Relaxed structures: GeSi3

Films of GeSi3 with (100) faces were cut to different thicknesses. Hydrogen caps every broken bond. Indices refer to the conventional cell of the ordered crystal (Fmm2). On the tetragonal axes of the simpler crystal in which Si and Ge aren't told apart, (100) is of the type {001}. The in-plane lattice was held at the bulk's, and all atoms relaxed.

The (100) surface of GeSi3 (Fmm2), 5.8 Å film, hydrogen-capped, relaxed in PBEsol (GPAW):
20
Lattice="6.7198 -0.0052 0 -0.0823 6.7193 0 0 0 19.4216" pbc="T T F"
H 5.125 1.572 6.536
H 1.482 5.173 6.492
H 1.517 1.52 6.572
H 5.135 5.18 6.572
Si 2.14 2.142 7.797
Si 4.508 2.181 7.771
Ge 2.1 4.562 7.789
Si 4.52 4.55 7.797
Si 1.199 1.196 9.711
Ge 5.494 1.206 9.711
Si 5.455 5.501 9.711
Si 1.1 5.55 9.711
Si 2.14 2.142 11.625
Ge 2.1 4.562 11.633
Si 4.52 4.55 11.625
Si 4.508 2.181 11.651
H 1.517 1.52 12.85
H 5.135 5.18 12.85
H 5.125 1.572 12.885
H 1.482 5.173 12.93

The (100) surface of GeSi3 (Fmm2), 7.8 Å film, hydrogen-capped, relaxed in PBEsol (GPAW):
24
Lattice="6.7198 -0.0052 0 -0.0823 6.7193 0 0 0 21.3634" pbc="T T F"
H 5.12 1.576 6.526
H 1.487 5.168 6.485
H 1.513 1.516 6.58
H 5.139 5.183 6.58
Si 2.141 2.141 7.802
Si 4.508 2.181 7.766
Si 4.521 4.549 7.802
Ge 2.101 4.561 7.786
Si 1.204 1.196 9.722
Ge 5.494 1.206 9.709
Si 1.105 5.546 9.714
Si 5.455 5.497 9.722
Si 2.137 2.14 11.642
Si 4.506 2.183 11.649
Si 4.522 4.553 11.642
Ge 2.093 4.569 11.654
Si 1.202 1.192 13.562
Ge 5.502 1.198 13.577
Si 1.107 5.543 13.598
Si 5.459 5.498 13.562
H 1.82 1.826 14.783
H 1.719 4.939 14.837
H 4.832 4.873 14.783
H 4.888 1.806 14.878

The (100) surface of GeSi3 (Fmm2), 9.7 Å film, hydrogen-capped, relaxed in PBEsol (GPAW):
28
Lattice="6.7198 -0.0052 0 -0.0823 6.7193 0 0 0 23.3051" pbc="T T F"
H 5.117 1.579 6.521
H 1.491 5.164 6.477
H 1.511 1.513 6.586
H 5.142 5.186 6.586
Si 2.141 2.141 7.805
Si 4.509 2.181 7.764
Si 4.521 4.549 7.805
Ge 2.101 4.561 7.782
Si 1.204 1.196 9.726
Ge 5.496 1.205 9.706
Si 1.104 5.547 9.709
Si 5.455 5.496 9.726
Si 2.137 2.137 11.653
Si 4.511 2.178 11.653
Ge 2.092 4.57 11.653
Si 4.525 4.553 11.653
Si 1.204 1.196 13.579
Ge 5.496 1.205 13.599
Si 1.104 5.547 13.596
Si 5.455 5.496 13.579
Si 2.141 2.141 15.5
Si 4.509 2.181 15.541
Si 4.521 4.549 15.5
Ge 2.101 4.561 15.523
H 1.511 1.513 16.719
H 5.142 5.186 16.719
H 5.117 1.579 16.784
H 1.491 5.164 16.828

The (100) surface of GeSi3 (Fmm2), 11.7 Å film, hydrogen-capped, relaxed in PBEsol (GPAW):
32
Lattice="6.7198 -0.0052 0 -0.0823 6.7193 0 0 0 25.2469" pbc="T T F"
H 5.114 1.582 6.516
H 1.493 5.161 6.474
H 1.509 1.511 6.591
H 5.144 5.188 6.591
Si 2.141 2.141 7.808
Si 4.509 2.18 7.761
Si 4.521 4.548 7.808
Ge 2.101 4.56 7.781
Si 1.205 1.196 9.73
Ge 5.496 1.204 9.703
Si 1.104 5.546 9.707
Si 5.456 5.495 9.73
Si 4.511 2.179 11.648
Ge 2.093 4.569 11.65
Si 2.138 2.136 11.657
Si 4.526 4.552 11.657
Si 1.207 1.195 13.59
Ge 5.494 1.207 13.597
Si 1.11 5.541 13.599
Si 5.456 5.493 13.59
Si 2.137 2.138 15.517
Si 4.505 2.184 15.539
Ge 2.095 4.567 15.544
Si 4.524 4.553 15.517
Si 1.202 1.191 17.439
Si 5.46 5.498 17.439
Ge 5.502 1.198 17.466
Si 1.108 5.543 17.485
H 1.825 1.831 18.656
H 1.713 4.944 18.731
H 4.828 4.868 18.656
H 4.894 1.799 18.773
